Relaxed structures: MgLaPtAu

In MgLaPtAu, every Pt atom was replaced by Cu or Ag. Each began in the structure of MgLaPtAu, and the atoms and the lattice relaxed within its symmetry.

MgLaPtAu (R3m), relaxed in WC (Quantum ESPRESSO):
{"group": "R3m", "cell": {"a": 4.583, "c": 14.395}, "sites": [["Au", "3a", 0, 0, 0.2147], ["La", "3a", 0, 0, 0.9997], ["Mg", "3a", 0, 0, 0.4912], ["Pt", "3a", 0, 0, 0.7842]]}

MgLaPtAu (R3m), relaxed in N12 (VASP):
{"group": "R3m", "cell": {"a": 4.608, "c": 14.34}, "sites": [["Au", "3a", 0, 0, 0.7855], ["La", "3a", 0, 0, 0.0005], ["Mg", "3a", 0, 0, 0.5085], ["Pt", "3a", 0, 0, 0.2156]]}

MgLaPtAu (R3m), relaxed in r2SCAN+SOC (our DFT code):
{"group": "R3m", "cell": {"a": 4.578, "c": 14.755}, "sites": [["Au", "3a", 0, 0, 0.2123], ["La", "3a", 0, 0, 0.9999], ["Mg", "3a", 0, 0, 0.4914], ["Pt", "3a", 0, 0, 0.7863]]}

MgLaPtAu (R3m), relaxed in vdW-DF-cx (SIESTA):
{"group": "R3m", "cell": {"a": 4.609, "c": 14.346}, "sites": [["Au", "3a", 0, 0, 0.7839], ["La", "3a", 0, 0, 0.0006], ["Mg", "3a", 0, 0, 0.5083], ["Pt", "3a", 0, 0, 0.2174]]}

MgLaCuAu (R3m), relaxed in PBEsol (our DFT code):
{"group": "R3m", "cell": {"a": 4.616, "c": 14.013}, "sites": [["Au", "3a", 0, 0, 0.2106], ["Cu", "3a", 0, 0, 0.7882], ["La", "3a", 0, 0, 0.9965], ["Mg", "3a", 0, 0, 0.4945]]}

MgLaCuAu (R3m), relaxed in WC (Quantum ESPRESSO):
{"group": "R3m", "cell": {"a": 4.621, "c": 14.027}, "sites": [["Au", "3a", 0, 0, 0.211], ["Cu", "3a", 0, 0, 0.7877], ["La", "3a", 0, 0, 0.9967], ["Mg", "3a", 0, 0, 0.4944]]}

MgLaCuAu (R3m), relaxed in N12 (VASP):
{"group": "R3m", "cell": {"a": 4.63, "c": 14.251}, "sites": [["Au", "3a", 0, 0, 0.7919], ["Cu", "3a", 0, 0, 0.2108], ["La", "3a", 0, 0, 0.0033], ["Mg", "3a", 0, 0, 0.5042]]}

MgLaCuAu (R3m), relaxed in r2SCAN+SOC (our DFT code):
{"group": "R3m", "cell": {"a": 4.621, "c": 14.422}, "sites": [["Au", "3a", 0, 0, 0.2069], ["Cu", "3a", 0, 0, 0.7915], ["La", "3a", 0, 0, 0.9961], ["Mg", "3a", 0, 0, 0.4953]]}

MgLaCuAu (R3m), relaxed in vdW-DF-cx (SIESTA):
{"group": "R3m", "cell": {"a": 4.626, "c": 14.098}, "sites": [["Au", "3a", 0, 0, 0.2122], ["Cu", "3a", 0, 0, 0.7868], ["La", "3a", 0, 0, 0.9969], ["Mg", "3a", 0, 0, 0.4939]]}

MgLaAgAu (R3m), relaxed in PBEsol (our DFT code):
{"group": "R3m", "cell": {"a": 4.755, "c": 13.986}, "sites": [["Ag", "3a", 0, 0, 0.2225], ["Au", "3a", 0, 0, 0.7858], ["La", "3a", 0, 0, 0.0039], ["Mg", "3a", 0, 0, 0.4981]]}

MgLaAgAu (R3m), relaxed in WC (Quantum ESPRESSO):
{"group": "R3m", "cell": {"a": 4.759, "c": 13.968}, "sites": [["Ag", "3a", 0, 0, 0.2231], ["Au", "3a", 0, 0, 0.7851], ["La", "3a", 0, 0, 0.0038], ["Mg", "3a", 0, 0, 0.4982]]}

MgLaAgAu (R3m), relaxed in N12 (VASP):
{"group": "R3m", "cell": {"a": 4.776, "c": 14.166}, "sites": [["Ag", "3a", 0, 0, 0.2212], ["Au", "3a", 0, 0, 0.7873], ["La", "3a", 0, 0, 0.0038], ["Mg", "3a", 0, 0, 0.4979]]}

MgLaAgAu (R3m), relaxed in r2SCAN+SOC (our DFT code):
{"group": "R3m", "cell": {"a": 4.764, "c": 14.398}, "sites": [["Ag", "3a", 0, 0, 0.2198], ["Au", "3a", 0, 0, 0.7895], ["La", "3a", 0, 0, 0.0044], ["Mg", "3a", 0, 0, 0.4965]]}

MgLaAgAu (R3m), relaxed in vdW-DF-cx (SIESTA):
{"group": "R3m", "cell": {"a": 4.827, "c": 13.516}, "sites": [["Ag", "3a", 0, 0, 0.7694], ["Au", "3a", 0, 0, 0.2226], ["La", "3a", 0, 0, 0.9966], ["Mg", "3a", 0, 0, 0.5012]]}

MgLaCuAu (R3m), held on the lattice of MgLaPtAu, relaxed in r2SCAN (our DFT code):
{"group": "R3m", "cell": {"a": 4.59, "c": 14.745}, "sites": [["Au", "3a", 0, 0, 0.2057], ["Cu", "3a", 0, 0, 0.793], ["La", "3a", 0, 0, 0.9968], ["Mg", "3a", 0, 0, 0.4943]]}

MgLaCuAu (R3m), held on the lattice of MgLaPtAu, relaxed in PBEsol (our DFT code):
{"group": "R3m", "cell": {"a": 4.579, "c": 14.361}, "sites": [["Au", "3a", 0, 0, 0.7919], ["Cu", "3a", 0, 0, 0.2091], ["La", "3a", 0, 0, 0.0033], ["Mg", "3a", 0, 0, 0.5059]]}

MgLaCuAu (R3m), held on the lattice of MgLaPtAu, relaxed in WC (Quantum ESPRESSO):
{"group": "R3m", "cell": {"a": 4.584, "c": 14.391}, "sites": [["Au", "3a", 0, 0, 0.2084], ["Cu", "3a", 0, 0, 0.7904], ["La", "3a", 0, 0, 0.9968], ["Mg", "3a", 0, 0, 0.4941]]}

MgLaCuAu (R3m), held on the lattice of MgLaPtAu, relaxed in N12 (VASP):
{"group": "R3m", "cell": {"a": 4.608, "c": 14.338}, "sites": [["Au", "3a", 0, 0, 0.7925], ["Cu", "3a", 0, 0, 0.2099], ["La", "3a", 0, 0, 0.0032], ["Mg", "3a", 0, 0, 0.5046]]}

MgLaCuAu (R3m), held on the lattice of MgLaPtAu, relaxed in r2SCAN+SOC (our DFT code):
{"group": "R3m", "cell": {"a": 4.578, "c": 14.754}, "sites": [["Au", "3a", 0, 0, 0.2052], ["Cu", "3a", 0, 0, 0.7934], ["La", "3a", 0, 0, 0.9964], ["Mg", "3a", 0, 0, 0.4949]]}

MgLaCuAu (R3m), held on the lattice of MgLaPtAu, relaxed in vdW-DF-cx (SIESTA):
{"group": "R3m", "cell": {"a": 4.609, "c": 14.347}, "sites": [["Au", "3a", 0, 0, 0.7897], ["Cu", "3a", 0, 0, 0.2114], ["La", "3a", 0, 0, 0.0031], ["Mg", "3a", 0, 0, 0.506]]}
